Relaxed structures: Sb4Se3SI4

A uniaxial stress strained Sb4Se3SI4 along [100]. Positive strain is tensile. Indices refer to the conventional cell of the ordered crystal (Pm). The atoms and the rest of the lattice relaxed, so that the only stress is the imposed one.

Sb4Se3SI4 (Pm), -2% uniaxial strain along [100], relaxed in PBE+D3(BJ) (VASP):
{"group": "Pm", "cell": {"a": 8.415, "b": 4.104, "c": 10.415, "beta": 90.45}, "sites": [["I", "1a", 0.007, 0, 0.3201], ["I", "1a", 0.517, 0, 0.1735], ["I", "1b", 0.4888, 0.5, 0.8293], ["I", "1b", 0.9818, 0.5, 0.6757], ["S", "1a", 0.8419, 0, 0.9528], ["Sb", "1a", 0.1245, 0, 0.8742], ["Sb", "1a", 0.627, 0, 0.6306], ["Sb", "1b", 0.3721, 0.5, 0.372], ["Sb", "1b", 0.8702, 0.5, 0.1187], ["Se", "1a", 0.3262, 0, 0.5501], ["Se", "1b", 0.1725, 0.5, 0.0512], ["Se", "1b", 0.6709, 0.5, 0.4517]]}

Sb4Se3SI4 (Pm), -1% uniaxial strain along [100], relaxed in PBE+D3(BJ) (VASP):
{"group": "Pm", "cell": {"a": 8.501, "b": 4.1, "c": 10.364, "beta": 90.42}, "sites": [["I", "1a", 0.0073, 0, 0.322], ["I", "1a", 0.5174, 0, 0.1719], ["I", "1b", 0.4886, 0.5, 0.8309], ["I", "1b", 0.981, 0.5, 0.6739], ["S", "1a", 0.8433, 0, 0.9527], ["Sb", "1a", 0.1226, 0, 0.8731], ["Sb", "1a", 0.6255, 0, 0.6314], ["Sb", "1b", 0.3738, 0.5, 0.3711], ["Sb", "1b", 0.872, 0.5, 0.1199], ["Se", "1a", 0.328, 0, 0.5505], ["Se", "1b", 0.171, 0.5, 0.0513], ["Se", "1b", 0.6694, 0.5, 0.4513]]}

Sb4Se3SI4 (Pm), +1% uniaxial strain along [100], relaxed in PBE+D3(BJ) (VASP):
{"group": "Pm", "cell": {"a": 8.673, "b": 4.092, "c": 10.288, "beta": 90.39}, "sites": [["I", "1a", 0.0081, 0, 0.3251], ["I", "1a", 0.5186, 0, 0.1694], ["I", "1b", 0.4873, 0.5, 0.8332], ["I", "1b", 0.9794, 0.5, 0.6712], ["S", "1a", 0.846, 0, 0.9527], ["Sb", "1a", 0.119, 0, 0.8711], ["Sb", "1a", 0.6223, 0, 0.633], ["Sb", "1b", 0.3775, 0.5, 0.3693], ["Sb", "1b", 0.8758, 0.5, 0.1219], ["Se", "1a", 0.3311, 0, 0.5508], ["Se", "1b", 0.1684, 0.5, 0.0514], ["Se", "1b", 0.6667, 0.5, 0.4509]]}

Sb4Se3SI4 (Pm), +2% uniaxial strain along [100], relaxed in PBE+D3(BJ) (VASP):
{"group": "Pm", "cell": {"a": 8.759, "b": 4.09, "c": 10.259, "beta": 90.39}, "sites": [["I", "1a", 0.0084, 0, 0.3264], ["I", "1a", 0.5193, 0, 0.1684], ["I", "1b", 0.4866, 0.5, 0.8341], ["I", "1b", 0.9786, 0.5, 0.6702], ["S", "1a", 0.8472, 0, 0.9528], ["Sb", "1a", 0.1171, 0, 0.8703], ["Sb", "1a", 0.6205, 0, 0.6337], ["Sb", "1b", 0.3794, 0.5, 0.3684], ["Sb", "1b", 0.8777, 0.5, 0.1228], ["Se", "1a", 0.3326, 0, 0.5507], ["Se", "1b", 0.1671, 0.5, 0.0513], ["Se", "1b", 0.6655, 0.5, 0.4509]]}

Sb4Se3SI4 (Pm), +2% uniaxial strain along [100], other dimensions held, relaxed in PBE+D3(BJ) (VASP):
{"group": "Pm", "cell": {"a": 8.759, "b": 4.096, "c": 10.324, "beta": 90.41}, "sites": [["I", "1a", 0.009, 0, 0.3252], ["I", "1a", 0.52, 0, 0.1695], ["I", "1b", 0.4856, 0.5, 0.8327], ["I", "1b", 0.978, 0.5, 0.6717], ["S", "1a", 0.847, 0, 0.9539], ["Sb", "1a", 0.1163, 0, 0.8708], ["Sb", "1a", 0.6195, 0, 0.6333], ["Sb", "1b", 0.3804, 0.5, 0.3685], ["Sb", "1b", 0.8786, 0.5, 0.1226], ["Se", "1a", 0.3321, 0, 0.5494], ["Se", "1b", 0.1676, 0.5, 0.0505], ["Se", "1b", 0.666, 0.5, 0.452]]}
